Relaxed structures: CSi3

In CSi3, one Si atom in 21 (next to 1 C) was replaced by B or P. All runs used one cell of 28 atoms, in which the atoms and the lattice relaxed.

CSi3 (R3m), relaxed in PBE (VASP):
{"group": "R3m", "cell": {"a": 3.401, "c": 17.728}, "sites": [["C", "3a", 0, 0, 0.7491], ["Si", "3a", 0, 0, 0.1137], ["Si", "3a", 0, 0, 0.2463], ["Si", "3a", 0, 0, 0.6409]]}

B substituting for Si (next to 1 C) in CSi3 (R3m), 1 in 21, relaxed in PBE (VASP):
{"group": "R3", "cell": {"a": 8.915, "c": 17.515}, "sites": [["B", "3a", 0, 0, 0.9265], ["C", "3a", 0, 0, 0.8316], ["C", "9b", 0.0458, 0.2382, 0.4881], ["C", "9b", 0.1429, 0.7141, 0.8231], ["Si", "3a", 0, 0, 0.3262], ["Si", "3a", 0, 0, 0.4584], ["Si", "9b", 0.0393, 0.2059, 0.9864], ["Si", "9b", 0.047, 0.2349, 0.122], ["Si", "9b", 0.047, 0.2425, 0.5974], ["Si", "9b", 0.1433, 0.7144, 0.3263], ["Si", "9b", 0.1456, 0.7219, 0.932], ["Si", "9b", 0.1457, 0.7133, 0.4604]]}

P substituting for Si (next to 1 C) in CSi3 (R3m), 1 in 21, relaxed in PBE (VASP):
{"group": "R3", "cell": {"a": 9.011, "c": 17.649}, "sites": [["C", "3a", 0, 0, 0.541], ["C", "9b", 0.0471, 0.2372, 0.2026], ["C", "9b", 0.1427, 0.713, 0.536], ["P", "3a", 0, 0, 0.6484], ["Si", "3a", 0, 0, 0.0395], ["Si", "3a", 0, 0, 0.1715], ["Si", "9b", 0.0466, 0.2374, 0.7042], ["Si", "9b", 0.0469, 0.2369, 0.8382], ["Si", "9b", 0.0503, 0.2374, 0.3113], ["Si", "9b", 0.1412, 0.7149, 0.1727], ["Si", "9b", 0.1427, 0.7138, 0.6448], ["Si", "9b", 0.145, 0.7176, 0.0399]]}
